Computed properties of Ge7Si6C (R3m)

The starting structure is that of Si (Fd-3m), with 1/2 of the Si replaced by Ge and 1/14 of the Si replaced by C in one ordered arrangement.

We optimised the atoms and lattice with plane-wave r2SCAN in VASP, keeping the symmetry. For comparison we relaxed it with the machine-learned potential MACE-MPA-0.

Computing times, on virtual CPUs of a shared Intel Xeon server
Method | k-points | One run
r2SCAN (VASP) | 9×9×9 | 9 min on 16 CPUs
MS1 (VASP) | 9×9×9 | 8.2 min on 16 CPUs
MACE-MPA-0 | n/a | 1.7 s on 1 CPU
One run is the wall time to compute the 14-atom cell from scratch, at fixed geometry with those k-points, plus any analysis of its bands, orbitals and charges, which differs between methods.

A machine-learned potential finds that this structure, once disturbed, distorts and gains at least 39 meV per atom. The formation energy's elemental references include diamond-cubic C. The density of states is a broadened average over interpolated bands, and can be 20% or more from the value at the Fermi level itself.

Method | Formation energy (eV/atom) | Volume per atom (Å³) | Bulk modulus (GPa) | Density of states within 0.4 eV of E_F (states/eV per atom)
r2SCAN | 0.179 | 19.96 | n/a | 0.06
MACE-MPA-0 | 0.180 | 20.49 | 75 | n/a

It has no band gap in r2SCAN, and the states at the Fermi level are mainly Ge p and Si p.

At 0 K, MACE-MPA-0 finds no imaginary vibration in a supercell of 56 atoms. In r2SCAN it is unstable against its elements.

data_Ge7Si6C
_symmetry_space_group_name_H-M 'R3m'
_symmetry_Int_Tables_number 160
_cell_length_a 3.835
_cell_length_b 3.835
_cell_length_c 65.836
_cell_angle_alpha 90
_cell_angle_beta 90
_cell_angle_gamma 120
loop_
_atom_site_label
_atom_site_fract_x
_atom_site_fract_y
_atom_site_fract_z
C1 0 0 0.2486
Si1 0 0 0.6391
Si2 0 0 0.9236
Si3 0 0 0.2197
Si4 0 0 0.8252
Si5 0 0 0.5037
Si6 0 0 0.3548
Ge1 0 0 0.9598
Ge2 0 0 0.5401
Ge3 0 0 0.1085
Ge4 0 0 0.7888
Ge5 0 0 0.3911
Ge6 0 0 0.0715
Ge7 0 0 0.6755